Er6Ni2Sn (Immm)

The starting structure is Materials Project mp-3816.

VASP relaxed the atoms and the lattice in PBE, with PBE PAW potentials (Ni_pv, Sn_d, Er_3), a 520 eV cutoff, Gaussian smearing of 0.1 eV and 4×4×4 k-points along the computed cell's own vectors. The spins are collinear and spin–orbit coupling is left out, so no moment has an orbital part. An atom's moment is the part within a sphere round it, so the atoms' moments needn't add up to the cell's.

Computing times, on virtual CPUs of a shared server
Method | k-points | Work | Runs | Total CPU time
PBE (VASP) | 4×4×4 | 1 cell of 18 atoms, relaxed | 5 | 7.1 h
A total includes any relaxation, mostly from another method's geometry, and further runs for band edges, spin states, other properties or references, whose cells and meshes can differ.

The 4f electrons of Er are frozen in the core, as in Er³⁺, so no computed moment includes theirs. By Hund's rules the free ion has 9 μB, from spin and orbit together, and a crystal's field can lower that. The PBE formation energy is against the pure elements, each relaxed by the same method, and has no fitted corrections. In a test on known compounds, such values lay typically 0.05 eV per atom from measured enthalpies, and over 0.18 in one case of ten. It doesn't show whether the crystal is stable against other compounds.

The crystal is orthorhombic, Immm (No. 71), with a = 9.192 Å, b = 9.579 Å, c = 10.073 Å. These and the sites are of the conventional cell, and the computed one has 18 atoms.

Element | Site | Position | Spin moment in PBE, without the 4f electrons of Er (μB)
Ni | 4i | 0, 0, 0.1236 | 0.00
Ni | 4h | 0, 0.1508, 1/2 | 0.00
Sn | 2d | 0, 1/2, 0 | 0.00
Sn | 2b | 1/2, 0, 0 | 0.00
Er | 8m | 0.1907, 0, 0.3256 | 0.00
Er | 8l | 0, 0.2955, 0.2666 | 0.00
Er | 8n | 0.2079, 0.1825, 0 | 0.00

Net spin moment of the 18-atom cell, without the 4f electrons of Er: PBE gives 0.00 μB
Formation energy: PBE gives −0.427 eV/atom
Volume: PBE gives 24.64 Å³ per atom

In PBE the state given has no atom with a moment of 0.1 μB or more, and no gap or one of under 0.1 eV. Its spins started with sizes of 1.5 μB on Ni. The crystal was first relaxed from a start with parallel spins, and two other patterns of signs were then tried at that geometry. Both ended with much the same moments as the first. An order that wasn't tried may lie lower. The relaxation kept the symmetry of the atoms and their starting spins. Any distortions of under 0.02 Å were then averaged out.